Relaxed structures: MgWPd6

In MgWPd6, every W atom was replaced by Nb, Mo or Ta. Each began in the structure of MgWPd6, and the atoms and the lattice relaxed within its symmetry.

MgWPd6 (P4/mmm), relaxed in SG4 (VASP):
{"group": "P4/mmm", "cell": {"a": 3.888, "c": 7.793}, "sites": [["Mg", "1a", 0, 0, 0], ["Pd", "1c", 0.5, 0.5, 0], ["Pd", "1d", 0.5, 0.5, 0.5], ["Pd", "4i", 0, 0.5, 0.2603], ["W", "1b", 0, 0, 0.5]]}

MgWPd6 (P4/mmm), relaxed in optB86b-vdW (VASP):
{"group": "P4/mmm", "cell": {"a": 3.909, "c": 7.848}, "sites": [["Mg", "1a", 0, 0, 0], ["Pd", "1c", 0.5, 0.5, 0], ["Pd", "1d", 0.5, 0.5, 0.5], ["Pd", "4i", 0, 0.5, 0.2602], ["W", "1b", 0, 0, 0.5]]}

MgWPd6 (P4/mmm), relaxed in LAK (VASP):
{"group": "P4/mmm", "cell": {"a": 3.985, "c": 8.068}, "sites": [["Mg", "1a", 0, 0, 0], ["Pd", "1c", 0.5, 0.5, 0], ["Pd", "1d", 0.5, 0.5, 0.5], ["Pd", "4i", 0, 0.5, 0.2618], ["W", "1b", 0, 0, 0.5]]}

MgWPd6 (P4/mmm), relaxed in HSE06 (our DFT code):
{"group": "P4/mmm", "cell": {"a": 3.899, "c": 7.863}, "sites": [["Mg", "1a", 0, 0, 0], ["Pd", "1c", 0.5, 0.5, 0], ["Pd", "1d", 0.5, 0.5, 0.5], ["Pd", "4i", 0, 0.5, 0.2618], ["W", "1b", 0, 0, 0.5]]}

MgNbPd6 (P4/mmm), relaxed in SG4 (VASP):
{"group": "P4/mmm", "cell": {"a": 3.912, "c": 7.786}, "sites": [["Mg", "1a", 0, 0, 0], ["Nb", "1b", 0, 0, 0.5], ["Pd", "1c", 0.5, 0.5, 0], ["Pd", "1d", 0.5, 0.5, 0.5], ["Pd", "4i", 0, 0.5, 0.2561]]}

MgNbPd6 (P4/mmm), relaxed in LAK (VASP):
{"group": "P4/mmm", "cell": {"a": 4.031, "c": 8.03}, "sites": [["Mg", "1a", 0, 0, 0], ["Nb", "1b", 0, 0, 0.5], ["Pd", "1c", 0.5, 0.5, 0], ["Pd", "1d", 0.5, 0.5, 0.5], ["Pd", "4i", 0, 0.5, 0.2576]]}

MgMoPd6 (P4/mmm), relaxed in SG4 (VASP):
{"group": "P4/mmm", "cell": {"a": 3.882, "c": 7.802}, "sites": [["Mg", "1a", 0, 0, 0], ["Mo", "1b", 0, 0, 0.5], ["Pd", "1c", 0.5, 0.5, 0], ["Pd", "1d", 0.5, 0.5, 0.5], ["Pd", "4i", 0, 0.5, 0.2591]]}

MgMoPd6 (P4/mmm), relaxed in LAK (VASP):
{"group": "P4/mmm", "cell": {"a": 3.988, "c": 8.085}, "sites": [["Mg", "1a", 0, 0, 0], ["Mo", "1b", 0, 0, 0.5], ["Pd", "1c", 0.5, 0.5, 0], ["Pd", "1d", 0.5, 0.5, 0.5], ["Pd", "4i", 0, 0.5, 0.2595]]}

MgMoPd6 (P4/mmm), relaxed in HSE06 (our DFT code):
{"group": "P4/mmm", "cell": {"a": 3.896, "c": 7.868}, "sites": [["Mg", "1a", 0, 0, 0], ["Mo", "1b", 0, 0, 0.5], ["Pd", "1c", 0.5, 0.5, 0], ["Pd", "1d", 0.5, 0.5, 0.5], ["Pd", "4i", 0, 0.5, 0.2602]]}

MgTaPd6 (P4/mmm), relaxed in SG4 (VASP):
{"group": "P4/mmm", "cell": {"a": 3.913, "c": 7.785}, "sites": [["Mg", "1a", 0, 0, 0], ["Pd", "1c", 0.5, 0.5, 0], ["Pd", "1d", 0.5, 0.5, 0.5], ["Pd", "4i", 0, 0.5, 0.2567], ["Ta", "1b", 0, 0, 0.5]]}

MgTaPd6 (P4/mmm), relaxed in optB86b-vdW (VASP):
{"group": "P4/mmm", "cell": {"a": 3.939, "c": 7.837}, "sites": [["Mg", "1a", 0, 0, 0], ["Pd", "1c", 0.5, 0.5, 0], ["Pd", "1d", 0.5, 0.5, 0.5], ["Pd", "4i", 0, 0.5, 0.2567], ["Ta", "1b", 0, 0, 0.5]]}

MgTaPd6 (P4/mmm), relaxed in LAK (VASP):
{"group": "P4/mmm", "cell": {"a": 4.025, "c": 8.031}, "sites": [["Mg", "1a", 0, 0, 0], ["Pd", "1c", 0.5, 0.5, 0], ["Pd", "1d", 0.5, 0.5, 0.5], ["Pd", "4i", 0, 0.5, 0.2594], ["Ta", "1b", 0, 0, 0.5]]}
